Crystal record: KAuBa2Sb2 (P-6m2)

KAuBa2Sb2 was derived from KBaSb (P63/mmc) by making a 2 + 2 superlattice of K and Cs (0001) planes (on the ordered crystal's own axes), then replacing Cs by Au.

We optimised the atoms and lattice with plane-wave r2SCAN in our DFT code, keeping the symmetry. We then ran the hybrid HSE06 (VASP) on the result. For comparison we relaxed it with PBEsol (our DFT code) and the machine-learned potential SevenNet-l3i5.

Computing times, on virtual CPUs of a shared AMD EPYC server
Method | k-points | One run
r2SCAN (our DFT code) | 6×6×2 | 1.7 min on 1 CPU
r2SCAN (VASP) | 6×6×2 | not given
PBEsol (our DFT code) | 6×6×2 | 44 s on 1 CPU
r2SCAN+SOC (our DFT code) | 6×6×2 | 3.1 min on 2 CPUs
mTASK (VASP) | 6×6×2 | not given
HSE06 (VASP) | 6×6×2 | not given
SevenNet-l3i5 | n/a | under 1 s on 1 CPU
One run is the wall time to compute the 12-atom cell from scratch, at fixed geometry with those k-points, plus any analysis of its bands, orbitals and charges, which differs between methods. HSE06 (VASP) takes its exact exchange from every second k-point along each axis.

A machine-learned potential finds that this structure, once disturbed, distorts and gains at least 168 meV per atom. HSE06 tends to make a metal's bands too wide and its moments too large, so a GGA is often nearer to measurement. The density of states is a broadened average over interpolated bands, and can be 20% or more from the value at the Fermi level itself.

The crystal is hexagonal (P-6m2). Its primitive cell in extended XYZ format, in Å:
12
Lattice="5.9143 0 0 -2.9571 5.1219 0 0 0 14.2679" pbc="T T T"
Au 0 0 0.433
Au 0 0 3.134
K 0 0 6.867
K 0 0 10.968
Sb 0 3.415 5.341
Sb 0 3.415 12.494
Sb 2.957 1.707 1.783
Sb 2.957 1.707 8.917
Ba 0 3.415 1.783
Ba 0 3.415 8.917
Ba 2.957 1.707 5.159
Ba 2.957 1.707 12.676

At 0 K, PBEsol finds a vibration that is very soft or unstable.

Formation energy (eV/atom): r2SCAN gives −0.729, PBEsol gives −0.572, SevenNet-l3i5 gives −0.626
Volume per atom (Å³): r2SCAN gives 36.02, PBEsol gives 33.95, SevenNet-l3i5 gives 36.98
Density of states within 0.4 eV of E_F (states/eV per atom): r2SCAN gives 0.49, HSE06 gives 0.28, PBEsol gives 0.50

It has no band gap in r2SCAN, and the states at the Fermi level are mainly Sb p. It has none in HSE06 either.